Relaxed structures: Tl2PdHg2Cl8

In Tl2PdHg2Cl8, one Tl atom in 4 was replaced by Ca or Cd. All runs used one cell of 26 atoms, in which the atoms and the lattice relaxed.

Tl2PdHg2Cl8 (C2/m), relaxed in PBEsol (our DFT code):
{"group": "C2/m", "cell": {"a": 11.228, "b": 6.664, "c": 9.675, "beta": 108.34}, "sites": [["Cl", "4i", 0.0836, 0, 0.6932], ["Cl", "4i", 0.1495, 0.5, 0.4981], ["Cl", "8j", 0.1356, 0.2406, 0.1282], ["Hg", "4i", 0.134, 0, 0.4018], ["Pd", "2a", 0, 0, 0], ["Tl", "4i", 0.1031, 0.5, 0.8397]]}

Tl2PdHg2Cl8 (C2/m), relaxed in r2SCAN (VASP):
{"group": "C2/m", "cell": {"a": 11.403, "b": 6.746, "c": 9.793, "beta": 108.72}, "sites": [["Cl", "4i", 0.0827, 0, 0.6938], ["Cl", "4i", 0.1508, 0.5, 0.4966], ["Cl", "8j", 0.1359, 0.2402, 0.128], ["Hg", "4i", 0.1338, 0, 0.4012], ["Pd", "2a", 0, 0, 0], ["Tl", "4i", 0.1027, 0.5, 0.8385]]}

Tl2PdHg2Cl8 (C2/m), relaxed in HSE06 (our DFT code):
{"group": "C2/m", "cell": {"a": 11.563, "b": 6.959, "c": 10.254, "beta": 108.08}, "sites": [["Cl", "4i", 0.0761, 0, 0.6884], ["Cl", "4i", 0.1584, 0.5, 0.5088], ["Cl", "8j", 0.1313, 0.2336, 0.1215], ["Hg", "4i", 0.1332, 0, 0.3971], ["Pd", "2a", 0, 0, 0], ["Tl", "4i", 0.1071, 0.5, 0.8526]]}

Ca substituting for Tl in Tl2PdHg2Cl8 (C2/m), 1 in 4, spin-polarized, relaxed in PBEsol (our DFT code):
26
Lattice="0 -6.6632 0 -2.5353 3.3316 -9.4425 10.958 0 0.1804" pbc="T T T"
Pd -2.3 -3.332 -9.365
Pd 2.714 0 -9.321
Ca 1.359 -3.332 -8.555
Cl -0.969 -1.741 -8.293
Cl -0.969 1.741 -8.293
Cl 3.66 -1.714 -7.989
Cl 3.66 1.714 -7.989
Tl 6.54 0 -7.831
Cl 6.647 -3.332 -6.46
Cl 0.999 0 -6.302
Hg 8.787 -3.332 -5.585
Hg 3.165 0 -5.476
Cl -0.08 -3.332 -4.804
Cl 3.147 -3.332 -4.6
Cl 5.323 0 -4.641
Cl 8.499 0 -4.438
Hg 5.273 -3.332 -3.711
Hg -0.335 0 -3.711
Cl 7.392 -3.332 -2.788
Cl 1.788 0 -2.783
Tl 1.582 -3.332 -1.556
Cl 4.312 -5.017 -1.251
Cl 4.312 -1.646 -1.251
Tl 7.205 0 -1.332
Cl 9.884 -5.05 -0.809
Cl 9.884 -1.613 -0.809

Ca substituting for Tl in Tl2PdHg2Cl8 (C2/m), 1 in 4, spin-polarized, relaxed in r2SCAN (VASP) (doubtful):
26
Lattice="0 -6.7556 0 -2.5628 3.3778 -9.5218 11.1018 0 0.1752" pbc="T T T"
Pd -2.338 -3.378 -9.45
Pd 2.764 0 -9.397
Ca 1.391 -3.378 -8.611
Cl -0.985 -1.77 -8.368
Cl -0.985 1.77 -8.368
Cl 3.721 -1.741 -8.045
Cl 3.721 1.741 -8.045
Tl 6.709 0 -7.874
Cl 6.74 -3.378 -6.526
Cl 1.037 0 -6.359
Hg 8.896 -3.378 -5.642
Hg 3.221 0 -5.528
Cl -0.096 -3.378 -4.847
Cl 5.384 0 -4.655
Cl 3.204 -3.378 -4.641
Cl 8.638 0 -4.532
Hg 5.339 -3.378 -3.725
Hg -0.343 0 -3.747
Cl 7.483 -3.378 -2.81
Cl 1.792 0 -2.808
Tl 1.594 -3.378 -1.598
Tl 7.287 0 -1.356
Cl 4.36 -5.089 -1.259
Cl 4.36 -1.667 -1.259
Cl 10 -5.121 -0.831
Cl 10 -1.635 -0.831

Cd substituting for Tl in Tl2PdHg2Cl8 (C2/m), 1 in 4, spin-polarized, relaxed in PBEsol (our DFT code):
26
Lattice="0 -6.7375 0 -2.5934 3.3687 -9.261 11.2118 0 0.1992" pbc="T T T"
Pd -2.561 -3.369 -9.173
Pd 3.016 0 -8.995
Cl -1.264 -1.701 -8.016
Cl -1.264 1.701 -8.016
Cl 4.247 -1.624 -7.902
Cl 4.247 1.624 -7.902
Tl 6.886 0 -7.602
Cl 6.923 -3.369 -6.245
Cl 1.159 0 -6.178
Hg 3.371 0 -5.502
Hg 9.019 -3.369 -5.248
Cl -0.1 -3.369 -4.489
Cl 3.244 -3.369 -4.522
Cl 5.479 0 -4.523
Cl 8.847 0 -4.359
Hg 5.365 -3.369 -3.654
Hg -0.25 0 -3.584
Cl 1.961 0 -2.72
Cl 7.434 -3.369 -2.632
Tl 1.429 -3.369 -1.551
Tl 7.345 0 -1.198
Cl 10.098 -5.09 -0.97
Cl 4.436 -4.991 -0.951
Cl 4.436 -1.746 -0.951
Cl 10.098 -1.647 -0.97
Cd 2.829 0 -0.05

Cd substituting for Tl in Tl2PdHg2Cl8 (C2/m), 1 in 4, spin-polarized, relaxed in r2SCAN (VASP):
26
Lattice="0 -6.8191 0 -2.6202 3.4096 -9.3123 11.3818 0 0.1852" pbc="T T T"
Pd -2.595 -3.41 -9.236
Pd 3.079 0 -9.045
Cl -1.247 -1.722 -8.068
Cl -1.247 1.722 -8.068
Cl 4.322 -1.64 -7.949
Cl 4.322 1.64 -7.949
Tl 7.013 0 -7.654
Cl 7.035 -3.41 -6.299
Cl 1.215 0 -6.221
Hg 3.432 0 -5.504
Hg 9.159 -3.41 -5.316
Cl -0.106 -3.41 -4.552
Cl 3.313 -3.41 -4.571
Cl 5.553 0 -4.505
Cl 9.013 0 -4.441
Hg 5.443 -3.41 -3.675
Hg -0.258 0 -3.595
Cl 7.531 -3.41 -2.65
Cl 1.969 0 -2.711
Tl 1.441 -3.41 -1.575
Tl 7.452 0 -1.244
Cl 4.496 -5.056 -0.956
Cl 10.234 -5.145 -1.009
Cl 4.496 -1.763 -0.956
Cl 10.234 -1.674 -1.009
Cd 2.91 0 0.013
